Relaxed structures: Hf2MoPt

The amount of Zr in Hf2MoPt was varied, by putting it in place of one Hf atom in cells of 32, 16 and 8 atoms. In each cell the atoms and the lattice relaxed.

Zr substituting for Hf in Hf2MoPt (Fm-3m), 6.25% Zr, relaxed in r2SCAN (VASP):
{"group": "F-43m", "cell": {"a": 13.146}, "sites": [["Hf", "4b", 0, 0, 0.5], ["Hf", "4c", 0.25, 0.25, 0.25], ["Hf", "4d", 0.25, 0.25, 0.75], ["Hf", "24f", 0, 0, 0.2504], ["Hf", "24g", 0, 0.25, 0.75], ["Mo", "16e", 0.125, 0.125, 0.625], ["Mo", "16e", 0.1252, 0.1252, 0.1252], ["Pt", "16e", 0.125, 0.125, 0.375], ["Pt", "16e", 0.1257, 0.1257, 0.8743], ["Zr", "4a", 0, 0, 0]]}

Zr substituting for Hf in Hf2MoPt (Fm-3m), 6.25% Zr, relaxed in PBEsol (VASP):
{"group": "F-43m", "cell": {"a": 13.049}, "sites": [["Hf", "4b", 0, 0, 0.5], ["Hf", "4c", 0.25, 0.25, 0.25], ["Hf", "4d", 0.25, 0.25, 0.75], ["Hf", "24f", 0, 0, 0.2503], ["Hf", "24g", 0, 0.25, 0.75], ["Mo", "16e", 0.125, 0.125, 0.625], ["Mo", "16e", 0.1251, 0.1251, 0.1251], ["Pt", "16e", 0.125, 0.125, 0.375], ["Pt", "16e", 0.1256, 0.1256, 0.8744], ["Zr", "4a", 0, 0, 0]]}

Zr substituting for Hf in Hf2MoPt (Fm-3m), 12.5% Zr, relaxed in r2SCAN (VASP):
{"group": "P-43m", "cell": {"a": 6.576}, "sites": [["Hf", "1a", 0, 0, 0], ["Hf", "3c", 0, 0.5, 0.5], ["Hf", "3d", 0, 0, 0.5], ["Mo", "4e", 0.2497, 0.2497, 0.7503], ["Pt", "4e", 0.2486, 0.2486, 0.2486], ["Zr", "1b", 0.5, 0.5, 0.5]]}

Zr substituting for Hf in Hf2MoPt (Fm-3m), 12.5% Zr, relaxed in PBEsol (VASP):
{"group": "P-43m", "cell": {"a": 6.528}, "sites": [["Hf", "1a", 0, 0, 0], ["Hf", "3c", 0, 0.5, 0.5], ["Hf", "3d", 0, 0, 0.5], ["Mo", "4e", 0.2498, 0.2498, 0.7502], ["Pt", "4e", 0.2487, 0.2487, 0.2487], ["Zr", "1b", 0.5, 0.5, 0.5]]}

Zr substituting for Hf in Hf2MoPt (Fm-3m), 25% Zr, relaxed in r2SCAN (VASP):
8
Lattice="0 -3.2922 -3.2922 0 -3.2922 3.2922 -6.5895 0 0" pbc="T T T"
Zr -4.942 -1.646 -1.646
Hf -1.647 -1.646 -1.646
Mo -3.291 -3.292 0
Pt -0.019 -3.292 0
Pt -3.276 0 0
Mo -0.004 0 0
Hf -4.942 -1.646 1.646
Hf -1.647 -1.646 1.646

Zr substituting for Hf in Hf2MoPt (Fm-3m), 25% Zr, relaxed in PBEsol (VASP):
8
Lattice="0 -3.2676 -3.2676 0 -3.2676 3.2676 -6.5378 0 0" pbc="T T T"
Zr -4.903 -1.634 -1.634
Hf -1.634 -1.634 -1.634
Mo -3.266 -3.268 0
Pt -0.018 -3.268 0
Pt -3.251 0 0
Mo -0.003 0 0
Hf -4.903 -1.634 1.634
Hf -1.634 -1.634 1.634
